Crystal record: Tl2BiO5 (C2/c)

This crystal was derived from In2BiO5 (C2/c) by replacing In by Tl.

VASP relaxed the cell in r2SCAN, with PBE PAW potentials (O, Tl_d, Bi_d), a 520 eV cutoff, Gaussian smearing of 0.1 eV. A copy was also relaxed with the machine-learned potential MACE-MPA-0.

Computing times, on virtual CPUs of a shared Intel Xeon server
Method | k-points | One run
r2SCAN (VASP) | 7×7×5 | not given
r2SCAN (GPAW) | 7×7×5 | 26 min on 8 CPUs
SCAN+rVV10 (VASP) | 7×7×5 | not given
HSE06 (VASP) | 4×4×3 | not given
MACE-MPA-0 | n/a | under 1 s on 1 CPU
One run is the wall time to compute the 16-atom cell from scratch, at fixed geometry with those k-points, plus any analysis of its bands, orbitals and charges, which differs between methods.

The density of states is a broadened average over interpolated bands, and can be 20% or more from the value at the Fermi level itself.

The crystal is monoclinic (C2/c). Its primitive cell in fractional coordinates:
a, b, c = 6.456, 6.456, 7.805 Å; α, β, γ = 108.35°, 108.35°, 53.34°
O 0.1899 0.8101 0.25
O 0.8101 0.1899 0.75
O 0.7458 0.4112 0.4501
O 0.2542 0.5888 0.5499
O 0.5888 0.2542 0.0499
O 0.4112 0.7458 0.9501
O 0.0259 0.3338 0.147
O 0.9741 0.6662 0.853
O 0.6662 0.9741 0.353
O 0.3338 0.0259 0.647
Tl 0.6386 0.6381 0.2326
Tl 0.3614 0.3619 0.7674
Tl 0.3619 0.3614 0.2674
Tl 0.6381 0.6386 0.7326
Bi 0 0 0
Bi 0 0 0.5

Property | r2SCAN | MACE-MPA-0
Formation energy (eV/atom) | −0.860 | −0.930
Volume per atom (Å³) | 15.27 | 15.75
Bulk modulus (GPa) | n/a | 106
Density of states within 0.4 eV of E_F (states/eV per atom) | 0.19 | n/a

It has no band gap in r2SCAN, and the states at the Fermi level are mainly O p and Bi s.

At 0 K, MACE-MPA-0 finds no imaginary vibration in a supercell of 64 atoms.